Orthorhombic YLu2Fe3O9 from first principles

The starting structure is that of LuMnO3 (P63cm), with Mn replaced by Fe, and the Lu on one of its sites replaced by Y.

Method
VASP relaxed the atoms and the lattice in PBE+U, with PBE PAW potentials (O, Fe_pv, Y_sv, Lu_3), a 520 eV cutoff, Gaussian smearing of 0.05 eV, U = 5.3 eV on Fe d and 4×4×2 k-points along the computed cell's own vectors. r2SCAN was run once at that geometry, with no U, from the same starting spins. The spins are collinear and spin–orbit coupling is left out, so no moment has an orbital part. An atom's moment is the part within a sphere round it, so the atoms' moments needn't add up to the cell's. In a test, such moments on V to Ni lay typically 0.2 to 0.4 μB from measured ordered moments. In a test, a search of spin orders like the one below ended with antiparallel spins for three in four known antiferromagnets, and with parallel ones for seven in eight ferromagnets.

Computing times, on virtual CPUs of a shared Intel Xeon server
Method | k-points | Work | Runs | Total CPU time
PBE+U (VASP) | 4×4×2 | 1 cell of 30 atoms, relaxed | 6 | 4.4 h
r2SCAN (VASP) | 4×4×2 | 1 cell of 30 atoms, fixed geometry | 1 | 1.9 h
A total includes any relaxation, mostly from another method's geometry, and further runs for band edges, spin states, other properties or references, whose cells and meshes can differ.

The relaxed crystal lies within 0.1 Å of the higher symmetry P63cm. In a test of crystals so near a higher symmetry, about one in twenty had stopped over 1 meV per atom short of its minimum. With the Lu_3 pseudopotential, Lu's bonds to O and F come out up to about 1% shorter than in all-electron runs with the same functional, and volumes up to 4% smaller. The PBE+U formation energy is against the pure elements, each relaxed by the same method but with no U on Fe. It includes the fitted corrections of Wang et al. (2021) that the Materials Project uses: −0.687 eV for each O and −2.256 eV for each Fe. In a test on known compounds, such values lay typically 0.05 eV per atom from measured enthalpies, and over 0.18 in one case of ten. It doesn't show whether the crystal is stable against other compounds.

Structure
The crystal is orthorhombic (Cmc21). Its 30-atom cell in fractional coordinates:
a, b, c = 6.039, 6.039, 11.778 Å; α, β, γ = 90°, 90°, 120°
O 0.3307 0.6666 0.5209
O 0.6693 0.3334 0.0209
O 0.3307 0.664 0.0209
O 0.6693 0.336 0.5209
O 0 0.9978 0.4776
O 0 0.0022 0.9776
O 0 0.6336 0.3356
O 0.3661 0.0008 0.8362
O 0.6339 0.6347 0.8362
O 0.3661 0.3653 0.3362
O 0.6339 0.9992 0.3362
O 0 0.3664 0.8356
O 0 0.6888 0.6665
O 0.3127 0.9997 0.1659
O 0.6873 0.687 0.1659
O 0.3127 0.313 0.6659
O 0.6873 0.0003 0.6659
O 0 0.3112 0.1665
Fe 0 0.3358 0.0003
Fe 0.664 0.9999 0.5002
Fe 0.336 0.3359 0.5002
Fe 0.664 0.6641 0.0002
Fe 0.336 0.0001 0.0002
Fe 0 0.6642 0.5003
Y 0 0.9991 0.2751
Y 0 0.0009 0.7751
Lu 0.3325 0.667 0.7328
Lu 0.6675 0.333 0.2328
Lu 0.3325 0.6655 0.2328
Lu 0.6675 0.3345 0.7328

Spin moments in μB, in the same order of atoms:
PBE+U: 0.09 −0.09 −0.09 0.09 0.08 −0.08 −0.10 −0.11 −0.11 0.11 0.11 0.10 −0.08 −0.10 −0.10 0.10 0.10 0.08 4.21 4.26 4.26 −4.26 −4.26 −4.21 0.00 0.00 0.00 0.00 0.00 0.00
r2SCAN: 0.12 −0.12 −0.12 0.12 0.11 −0.11 −0.12 −0.14 −0.14 0.14 0.14 0.12 −0.10 −0.12 −0.12 0.12 0.12 0.10 3.96 4.05 4.05 −4.05 −4.05 −3.96 −0.01 0.01 0.00 0.00 0.00 0.00

Results
Property | Method and value
Net spin moment of the 30-atom cell | PBE+U gives 0.00 μB, r2SCAN gives 0.00 μB
Formation energy | PBE+U gives −2.917 eV/atom
Volume | PBE+U gives 12.40 Å³ per atom

In PBE+U the state given has antiparallel spins that cancel, and a gap at the computed k-points. Its spins started with sizes of 5 μB on Fe. The crystal was first relaxed from a start with parallel spins, and two other patterns of signs were then tried at that geometry. The lower lay 118 meV per atom of Fe below the first state, so it was relaxed in its turn and is the one given. The first had parallel spins, with a net moment of 30.00 μB for this cell. An order that wasn't tried may lie lower. The relaxation kept the symmetry of the atoms and their starting spins. Any distortions of under 0.02 Å were then averaged out. The crystal started in the space group P63cm and ended in Cmc21. That change may belong to this one state at 0 K, and need not be seen in a sample.